Hexagonal La3CrAl3Ge2 from first principles

The starting structure is a calculated one from the Alexandria database (agm002328303).

Our DFT code relaxed the cell in r2SCAN, with our DFT code's soft PAW datasets, plane waves to 500 eV, Gaussian smearing of 0.1 eV. That geometry also served for the hybrid HSE06 (our DFT code). A copy was also relaxed with PBEsol (our DFT code) and the machine-learned potential SevenNet-l3i5.

Computing times, on virtual CPUs of a shared AMD EPYC server
Method | k-points | One run
r2SCAN (our DFT code) | 6×6×8 | 1.9 min on 1 CPU
r2SCAN (VASP) | 6×6×8 | not given
PBEsol (our DFT code) | 6×6×8 | 79 s on 1 CPU
rMS-RPBEl (VASP) | 6×6×8 | not given
r2SCAN+rVV10 (our DFT code) | 6×6×8 | 75 s on 1 CPU
HSE06 (our DFT code) | 6×6×8 | 85 s on 12 CPUs
SevenNet-l3i5 | n/a | under 1 s on 1 CPU
PBEsol+DMFT (w2dynamics) | 8×6×6 | not given
One run is the wall time to compute the 9-atom cell from scratch, at fixed geometry with those k-points, plus any analysis of its bands, orbitals and charges, which differs between methods. DMFT's k-points and times are for primitive cells, which can have fewer atoms, and one run covers its bands and all the iterations of its loop.

r2SCAN tends to overstate a metal's moments. HSE06 tends to make a metal's bands too wide and its moments too large, so a GGA is often nearer to measurement. The density of states is a broadened average over interpolated bands, and can be 20% or more from the value at the Fermi level itself. Bulk La3CrAl3Ge2 was computed with parallel spins. At its relaxed geometry under PBEsol, the lower of two antiparallel starts ends within 15 meV per magnetic atom, so the true order is left open. That test may not hold for r2SCAN, which finds much larger moments.

The crystal is hexagonal (P-62m). Its primitive cell in extended XYZ format, in Å:
9
Lattice="3.6386 6.3022 0 -7.2772 0 0 0 0 4.4786" pbc="T T T"
Al -0.836 1.448 2.239
Al -5.606 0 2.239
Al 2.803 4.855 2.239
Cr 0 0 0
Ge -3.639 2.101 2.239
Ge 0 4.201 2.239
La -2.151 3.725 0
La -2.976 0 0
La 1.488 2.577 0

Property | r2SCAN | HSE06 | PBEsol | SevenNet-l3i5
Formation energy (eV/atom) | −0.637 | n/a | −0.548 | −0.559
Spin moment per atom (μB) | 0.31 | 0.34 | 0.30 | n/a
Volume per atom (Å³) | 22.82 | n/a | 21.83 | 22.41
Bulk modulus (GPa) | n/a | n/a | 76 | 71
Density of states at E_F (states/eV per atom) | 0.34 | 0.26 | 0.39 | n/a
Shear modulus (GPa) | n/a | n/a | 54 | 31
Debye temperature from elasticity (K) | n/a | n/a | 356 | 273
Highest phonon at Γ (cm⁻¹) | n/a | n/a | 264 | 234

It has no band gap in r2SCAN. It has none in HSE06 either. Dynamical mean-field theory (PBEsol+DMFT in w2dynamics; U = 4.5 eV and J = 0.7 eV on Cr d; no 4f states) describes the paramagnet at 600 K. Such results depend on U and J. The paramagnet is a bad metal, in which d electrons of Cr scatter too strongly to form quasiparticles, so it has no mass enhancement. It has unscreened d moments of up to 3.4 μB.

At 0 K, PBEsol finds no imaginary vibration at the zone centre.